Relaxed structures: K4Na4AsPCl2

In K4Na4AsPCl2, one Cl atom in 4 (site 2 of 2) was replaced by Se or Te. All runs used one cell of 24 atoms, in which the atoms and the lattice relaxed.

K4Na4AsPCl2 (Pm), relaxed in r2SCAN (VASP):
{"group": "Pm", "cell": {"a": 8.105, "b": 4.924, "c": 8.729, "beta": 90.19}, "sites": [["As", "1b", 0.0416, 0.5, 0.5982], ["Cl", "1a", 0.4936, 0, 0.4006], ["Cl", "1b", 0.5123, 0.5, 0.9106], ["K", "1a", 0.2112, 0, 0.8156], ["K", "1a", 0.7796, 0, 0.6918], ["K", "1b", 0.2179, 0.5, 0.1857], ["K", "1b", 0.7873, 0.5, 0.3083], ["Na", "1a", 0.0734, 0, 0.417], ["Na", "1a", 0.6201, 0, 0.0773], ["Na", "1b", 0.3861, 0.5, 0.5715], ["Na", "1b", 0.9193, 0.5, 0.9268], ["P", "1a", 0.9576, 0, 0.0968]]}

Se substituting for Cl (site 2 of 2) in K4Na4AsPCl2 (Pm), 1 in 4, relaxed in r2SCAN (VASP):
24
Lattice="-4.7125 8.1456 0.0207 -4.7125 -8.1456 -0.0207 -4.7125 0.0232 9.0198" pbc="T T T"
Na -7.016 3.025 0.506
Na -2.409 3.025 0.506
P -7.081 0.273 0.993
P -2.344 0.273 0.993
K -4.713 6.148 1.619
K -4.713 -1.924 1.675
K -9.425 1.747 2.841
K -4.713 1.804 2.785
Cl -7.048 -3.927 3.586
Cl -7.089 4.218 3.606
Na -7.071 -0.635 3.781
Na -2.354 -0.635 3.781
Na -9.425 -3.141 5.085
Na -4.713 -3.045 5.287
As -9.425 -0.349 5.478
As -4.713 -0.166 5.455
K -6.979 -6.128 6.176
K -7.158 2.018 6.197
K -11.801 -1.735 7.46
K -7.049 -1.735 7.46
Se -9.425 3.912 8.011
Cl -9.425 -4.21 8.166
Na -9.425 -7.467 8.371
Na -9.425 0.786 8.398

Se substituting for Cl (site 2 of 2) in K4Na4AsPCl2 (Pm), 1 in 4, relaxed in PBEsol (VASP):
24
Lattice="-4.6631 8.1049 0.0099 -4.6631 -8.1049 -0.0099 -4.6631 0.0111 9.0734" pbc="T T T"
Na -6.936 2.993 0.512
Na -2.391 2.993 0.512
P -7.003 0.243 1.031
P -2.323 0.243 1.031
K -4.663 -1.948 1.643
K -4.663 6.099 1.561
K -4.663 1.751 2.826
K -9.326 1.702 2.86
Cl -6.972 -3.919 3.588
Cl -7.017 4.186 3.598
Na -6.994 -0.658 3.824
Na -6.995 7.447 3.834
Na -9.326 -3.099 5.07
Na -4.663 -3.016 5.302
As -9.326 -0.326 5.546
As -4.663 -0.144 5.529
K -6.898 -6.065 6.191
K -7.091 2.04 6.201
K -11.677 -1.723 7.519
K -6.975 -1.723 7.519
Se -9.326 3.89 8.021
Cl -9.326 -4.19 8.246
Na -9.326 -7.408 8.449
Na -9.326 0.767 8.466

Te substituting for Cl (site 2 of 2) in K4Na4AsPCl2 (Pm), 1 in 4, relaxed in r2SCAN (VASP):
24
Lattice="-4.7506 8.3301 -0.0591 -4.7506 -8.3301 0.0591 -4.7506 -0.0633 9.029" pbc="T T T"
Na -7.187 3.061 0.622
Na -2.314 3.061 0.622
P -7.142 0.277 0.996
P -2.359 0.277 0.996
K -4.751 -1.94 1.64
K -4.751 6.371 1.598
K -4.751 1.802 2.752
K -9.501 1.723 2.884
Cl -7.156 4.234 3.518
Cl -7.095 -4.096 3.577
Na -7.113 -0.646 3.783
Na -2.388 -0.646 3.783
Na -9.501 -3.231 4.976
Na -4.751 -3.099 5.183
As -4.751 -0.228 5.44
As -9.501 -0.446 5.46
K -7.076 -6.375 6.25
K -7.176 1.955 6.191
K -11.856 -1.814 7.455
K -7.146 -1.814 7.455
Te -9.501 3.943 7.994
Cl -9.501 -4.375 8.368
Na -9.501 0.695 8.411
Na -9.501 -7.778 8.455

Te substituting for Cl (site 2 of 2) in K4Na4AsPCl2 (Pm), 1 in 4, relaxed in PBEsol (VASP):
24
Lattice="-4.7015 8.2746 -0.066 -4.7015 -8.2746 0.066 -4.7015 -0.0699 9.0919" pbc="T T T"
Na -7.096 3.027 0.617
Na -2.307 3.027 0.617
P -7.063 0.247 1.036
P -2.34 0.247 1.036
K -4.702 6.304 1.548
K -4.702 -1.96 1.611
K -4.702 1.746 2.801
K -9.403 1.679 2.903
Cl -7.078 4.204 3.535
Cl -7.026 -4.071 3.601
Na -7.038 -0.679 3.824
Na -2.365 -0.679 3.824
Na -9.403 -3.175 4.991
Na -4.702 -3.085 5.207
As -9.403 -0.408 5.532
As -4.702 -0.213 5.52
K -7.102 1.981 6.191
K -7.002 -6.294 6.257
K -11.739 -1.786 7.517
K -7.067 -1.786 7.517
Te -9.403 3.918 8.012
Cl -9.403 -4.359 8.435
Na -9.403 -7.689 8.547
Na -9.403 0.691 8.486
